Relaxed structures: CsBF4

Films of CsBF4 were cut with (001) or (010) faces. Each has the bulk's composition, and bare surfaces. The in-plane lattice was held at the bulk's, and all atoms relaxed.

CsBF4 (Pnma), relaxed in HSE06:
{"group": "Pnma", "cell": {"a": 9.779, "b": 5.905, "c": 7.777}, "sites": [["B", "4c", 0.0513, 0.25, 0.6999], ["Cs", "4c", 0.1915, 0.25, 0.1611], ["F", "4c", 0.0823, 0.75, 0.3616], ["F", "4c", 0.1452, 0.25, 0.5649], ["F", "8d", 0.0724, 0.0568, 0.8023]]}

CsBF4 (Pnma), relaxed in PBEsol:
{"group": "Pnma", "cell": {"a": 9.657, "b": 5.778, "c": 7.661}, "sites": [["B", "4c", 0.0529, 0.25, 0.7002], ["Cs", "4c", 0.1907, 0.25, 0.1605], ["F", "4c", 0.0828, 0.75, 0.3637], ["F", "4c", 0.1496, 0.25, 0.5635], ["F", "8d", 0.0738, 0.0512, 0.8052]]}

The (001) surface of CsBF4 (Pnma), 11.5 Å film, relaxed in HSE06:
36
Lattice="9.7708 0 0 0 5.9162 0 0 0 23.509" pbc="T T F"
F 6.403 1.479 6.499
F 4.164 1.479 7.017
Cs 7.948 4.437 7.32
F 0.645 0.331 7.467
B 5.453 1.479 7.515
F 0.645 2.627 7.467
F 5.643 0.333 8.322
B 0.489 1.479 8.255
F 5.643 2.626 8.322
Cs 2.98 4.437 8.508
F 8.977 1.479 8.814
F 1.459 1.479 9.265
F 8.317 4.437 10.355
F 0.776 4.437 10.899
Cs 6.738 1.479 11.111
F 4.163 3.297 11.315
F 4.163 5.577 11.315
B 9.248 4.437 11.397
B 4.362 4.437 12.112
F 9.049 3.297 12.194
F 9.049 5.577 12.194
Cs 1.852 1.479 12.398
F 5.662 4.437 12.61
F 3.432 4.437 13.154
F 6.345 1.479 14.244
F 4.092 1.479 14.695
Cs 7.866 4.437 15.001
F 0.757 0.333 15.187
F 0.757 2.626 15.187
B 5.375 1.479 15.253
F 5.531 0.331 16.042
B 0.568 1.479 15.994
F 5.531 2.627 16.042
Cs 3.063 4.437 16.189
F 9.049 1.479 16.492
F 1.517 1.479 17.01

The (001) surface of CsBF4 (Pnma), 11.5 Å film, relaxed in PBEsol:
36
Lattice="9.6534 0 0 0 5.7767 0 0 0 23.509" pbc="T T F"
F 6.363 1.444 6.575
F 4.103 1.444 7.074
Cs 7.853 4.333 7.378
F 0.652 0.29 7.499
F 0.652 2.598 7.499
B 5.395 1.444 7.586
B 0.493 1.444 8.292
F 5.579 0.291 8.401
F 5.579 2.598 8.401
Cs 2.949 4.333 8.56
F 8.853 1.444 8.85
F 1.467 1.444 9.31
F 8.178 4.333 10.368
F 0.772 4.333 10.906
Cs 6.648 1.444 11.117
F 4.096 3.186 11.294
F 4.096 5.479 11.294
B 9.121 4.333 11.411
B 4.294 4.333 12.098
F 8.922 3.186 12.215
F 8.922 5.479 12.215
Cs 1.821 1.444 12.392
F 5.599 4.333 12.603
F 3.351 4.333 13.141
F 6.294 1.444 14.199
F 4.026 1.444 14.659
Cs 7.776 4.333 14.949
F 0.752 0.291 15.108
F 0.752 2.598 15.108
B 5.319 1.444 15.217
B 0.569 1.444 15.923
F 5.479 0.29 16.01
F 5.479 2.598 16.01
Cs 3.026 4.333 16.131
F 8.93 1.444 16.435
F 1.536 1.444 16.934

The (001) surface of CsBF4 (Pnma), 11.5 Å film, relaxed in r2SCAN:
36
Lattice="9.7461 0 0 0 5.7117 0 0 0 23.509" pbc="T T F"
F 6.363 1.428 6.614
F 4.122 1.428 7.16
Cs 7.905 4.284 7.359
F 0.647 0.279 7.494
F 0.647 2.576 7.494
B 5.422 1.428 7.644
B 0.485 1.428 8.283
F 5.622 0.279 8.448
F 5.622 2.577 8.448
Cs 2.973 4.284 8.572
F 8.939 1.428 8.835
F 1.451 1.428 9.302
F 8.299 4.284 10.37
F 0.797 4.284 10.89
Cs 6.748 1.428 11.136
F 4.18 3.142 11.304
F 4.18 5.425 11.304
B 9.244 4.284 11.404
B 4.371 4.284 12.105
F 9.053 3.142 12.205
F 9.053 5.425 12.205
Cs 1.875 1.428 12.373
F 5.67 4.284 12.619
F 3.426 4.284 13.139
F 6.324 1.428 14.207
F 4.066 1.428 14.674
Cs 7.846 4.284 14.937
F 0.749 0.279 15.061
F 0.749 2.577 15.061
B 5.358 1.428 15.226
B 0.549 1.428 15.865
F 5.52 0.279 16.015
F 5.52 2.576 16.015
Cs 3.032 4.284 16.15
F 8.996 1.428 16.349
F 1.49 1.428 16.895

The (010) surface of CsBF4 (Pnma), 8.7 Å film, relaxed in HSE06:
36
Lattice="7.7687 0 0 0 9.7708 0 0 0 21.0746" pbc="T T F"
F 6.072 0.745 6.503
F 5.582 5.63 6.503
B 5.254 0.555 7.604
F 4.21 1.484 7.626
F 6.925 4.146 7.622
B 6.399 5.441 7.604
F 7.444 6.369 7.626
F 4.728 9.031 7.622
Cs 1.03 1.813 7.694
Cs 2.854 6.698 7.694
F 6.047 0.733 8.775
F 5.607 5.618 8.775
F 2.365 4.125 9.393
F 1.519 9.01 9.393
F 2.796 0.742 10.537
Cs 5.134 3.055 10.537
F 0.532 3.392 10.537
B 1.567 4.329 10.537
F 1.088 5.628 10.537
Cs 6.519 7.941 10.537
F 3.353 8.278 10.537
B 2.318 9.214 10.537
F 2.365 4.125 11.682
F 1.519 9.01 11.682
F 6.047 0.733 12.3
F 5.607 5.618 12.3
F 4.21 1.484 13.449
Cs 1.03 1.813 13.38
F 7.444 6.369 13.449
Cs 2.854 6.698 13.38
B 5.254 0.555 13.471
F 6.925 4.146 13.453
B 6.399 5.441 13.471
F 4.728 9.031 13.453
F 6.072 0.745 14.571
F 5.582 5.63 14.571

The (010) surface of CsBF4 (Pnma), 8.7 Å film, relaxed in PBEsol:
36
Lattice="7.6585 0 0 0 9.6534 0 0 0 21.0746" pbc="T T F"
F 6 0.76 6.56
F 5.488 5.587 6.56
B 5.184 0.556 7.669
F 4.143 1.501 7.719
F 6.844 4.085 7.671
B 6.304 5.383 7.669
F 7.345 6.327 7.719
F 4.643 8.912 7.671
Cs 1.013 1.778 7.767
Cs 2.816 6.605 7.767
F 5.994 0.707 8.845
F 5.494 5.534 8.845
F 2.35 4.048 9.385
F 1.48 8.875 9.385
F 2.729 0.762 10.537
Cs 5.049 3 10.537
F 0.491 3.349 10.537
B 1.55 4.271 10.537
F 1.101 5.589 10.537
Cs 6.438 7.826 10.537
F 3.338 8.176 10.537
B 2.279 9.098 10.537
F 2.35 4.048 11.689
F 1.48 8.875 11.689
F 5.994 0.707 12.229
F 5.494 5.534 12.229
Cs 1.013 1.778 13.307
Cs 2.816 6.605 13.307
B 5.184 0.556 13.406
F 4.143 1.501 13.355
F 6.844 4.085 13.404
B 6.304 5.383 13.406
F 7.345 6.327 13.355
F 4.643 8.912 13.404
F 6 0.76 14.514
F 5.488 5.587 14.514

The (010) surface of CsBF4 (Pnma), 8.7 Å film, relaxed in r2SCAN:
36
Lattice="7.6328 0 0 0 9.7461 0 0 0 21.0746" pbc="T T F"
F 5.966 0.732 6.585
F 5.483 5.605 6.585
B 5.181 0.553 7.712
F 6.817 4.137 7.749
B 6.269 5.426 7.712
F 4.632 9.01 7.749
F 4.15 1.502 7.768
Cs 1.045 1.803 7.766
F 7.299 6.376 7.768
Cs 2.771 6.676 7.766
F 6.012 0.718 8.862
F 5.437 5.591 8.862
F 2.333 4.11 9.39
F 1.484 8.983 9.39
F 2.746 0.759 10.537
Cs 5.041 3.036 10.537
F 0.49 3.392 10.537
B 1.534 4.323 10.537
F 1.071 5.632 10.537
Cs 6.408 7.909 10.537
F 3.326 8.266 10.537
B 2.282 9.196 10.537
F 2.333 4.11 11.685
F 1.484 8.983 11.685
F 6.012 0.718 12.213
F 5.437 5.591 12.213
F 4.15 1.502 13.307
Cs 1.045 1.803 13.308
F 6.817 4.137 13.326
F 7.299 6.376 13.307
Cs 2.771 6.676 13.308
F 4.632 9.01 13.326
B 5.181 0.553 13.362
B 6.269 5.426 13.362
F 5.966 0.732 14.49
F 5.483 5.605 14.49
